Crystal record: In3Al2N2P3 (Imm2)

The starting structure is that of InP (F-43m), with 2/5 of the P replaced by N and 2/5 of the In replaced by Al in one ordered arrangement.

Method
We optimised the atoms and lattice with plane-wave HSE06 in our DFT code, keeping the symmetry. For comparison we relaxed it with r2SCAN (our DFT code) and the machine-learned potential PET-OMAD-S.

Computing times, on virtual CPUs of a shared AMD EPYC server
Method | k-points | One run
HSE06 (our DFT code) | 6×6×6 | 1.9 min on 4 CPUs
r2SCAN (our DFT code) | 6×6×6 | 93 s on 1 CPU
TASK (VASP) | 6×6×6 | not given
r2SCAN+rVV10 (our DFT code) | 6×6×6 | 52 s on 1 CPU
PET-OMAD-S | n/a | under 1 s on 1 CPU
One run is the wall time to compute the 10-atom cell from scratch, at fixed geometry with those k-points, plus any analysis of its bands, orbitals and charges, which differs between methods.

The formation energy's elemental references include orthorhombic P.

Structure
The crystal is orthorhombic (Imm2). Its primitive cell in POSCAR format:
In3Al2N2P3
1.0
0 -3.757 0
-3.844 0 0
1.922 -1.8785 -13.087
N Al P In
2 2 3 3
Direct
0.8474 0.6526 0.3052
0.2631 0.2369 0.4739
0.3783 0.6217 0.2435
0.6056 0.3944 0.7888
0.6571 0.8429 0.6858
0.0524 0.4476 0.8951
0.4291 0.0709 0.1417
0.9912 0.0088 0.0175
0.8059 0.1941 0.3882
0.2198 0.7802 0.5604

Stability
At 0 K, PBEsol in our DFT code finds no imaginary vibration at the zone centre.

Properties
Method | Band gap (eV) | Formation energy (eV/atom) | Volume per atom (Å³) | Bulk modulus (GPa)
HSE06 | 1.03 | −0.286 | 18.90 | n/a
r2SCAN | 0.63 | −0.370 | 18.99 | n/a
PET-OMAD-S | n/a | −0.251 | 18.88 | 95

In HSE06 the gap is direct. PBEsol in our DFT code disagrees on the band gap, giving 0.30 eV. Local-orbital WC in the program SIESTA disagrees on the band gap, giving 0.34 eV.